Relaxed structures: AgGaSeTe

Films of AgGaSeTe with (010) faces were cut to different thicknesses. Each has the bulk's composition, and bare surfaces. Indices refer to the conventional cell of the ordered crystal (Cm). The in-plane lattice was held at the bulk's, and all atoms relaxed.

AgGaSeTe (Cm), relaxed in PBEsol (VASP):
{"group": "Cm", "cell": {"a": 11.807, "b": 3.911, "c": 4.043, "beta": 108.76}, "sites": [["Ag", "2a", 0.1207, 0, 0.1026], ["Ga", "2a", 0.3854, 0.5, 0.9446], ["Se", "2a", 0.3562, 0, 0.3336], ["Te", "2a", 0.1377, 0.5, 0.6192]]}

The (010) surface of AgGaSeTe (Cm), 4.0 Å film, relaxed in PBEsol (VASP):
8
Lattice="11.1815 0.0598 0 -0.1078 4.0427 0 0 0 14.9816" pbc="T T F"
Se 9.584 2.122 5.197
Ga 9.212 0.079 6.506
Te 1.817 1.994 6.604
Ag 7.179 2.019 6.604
Ag 1.535 4.011 8.377
Te 7.354 4.045 8.377
Ga 3.568 2.071 8.476
Se 4.047 0.07 9.785

The (010) surface of AgGaSeTe (Cm), 5.9 Å film, relaxed in PBEsol (VASP):
12
Lattice="11.1815 0.0598 0 -0.1078 4.0427 0 0 0 16.9632" pbc="T T F"
Ag 6.958 2.044 6.576
Te 1.358 2.216 6.584
Se 9.607 1.783 6.706
Ga 4.356 2.213 6.772
Te 7.123 0.043 8.482
Ag 1.293 0.178 8.482
Se 3.948 0.161 8.482
Ga 9.628 3.679 8.482
Ga 4.356 2.213 10.191
Se 9.607 1.783 10.258
Ag 6.958 2.044 10.387
Te 1.358 2.216 10.379

The (010) surface of AgGaSeTe (Cm), 7.9 Å film, relaxed in PBEsol (VASP):
16
Lattice="11.1815 0.0598 0 -0.1078 4.0427 0 0 0 18.9448" pbc="T T F"
Te 2.31 2.282 5.502
Ga 4.528 1.313 6.499
Ag 6.901 1.784 6.592
Se 9.146 2.685 7.152
Ag 1.993 0.235 7.328
Se 4.364 3.22 8.408
Ga 8.649 0.612 8.53
Te 0.867 2.227 8.92
Te 6.511 0.236 10.025
Ga 3.004 2.604 10.415
Se 10.009 1.228 10.536
Ag 7.53 2.287 11.616
Se 3.609 0.634 11.793
Ga 10.065 3.364 12.446
Ag 1.256 3.776 12.353
Te 7.955 0.291 13.443
